Relaxed structures: SnGe3SSe3

In SnGe3SSe3, every Sn atom was replaced by Mn, Cu or Pb. Each began in the structure of SnGe3SSe3, and the atoms and the lattice relaxed within its symmetry.

SnGe3SSe3 (Pm), relaxed in rev-vdW-DF2 (VASP):
{"group": "Pm", "cell": {"a": 4.433, "b": 3.9, "c": 11.002, "beta": 90.12}, "sites": [["Ge", "1a", 0.6085, 0, 0.3634], ["Ge", "1a", 0.8825, 0, 0.888], ["Ge", "1b", 0.1493, 0.5, 0.1161], ["S", "1a", 0.4998, 0, 0.1482], ["Se", "1a", 0.9679, 0, 0.6565], ["Se", "1b", 0.495, 0.5, 0.8671], ["Se", "1b", 0.9969, 0.5, 0.3489], ["Sn", "1b", 0.4, 0.5, 0.6119]]}
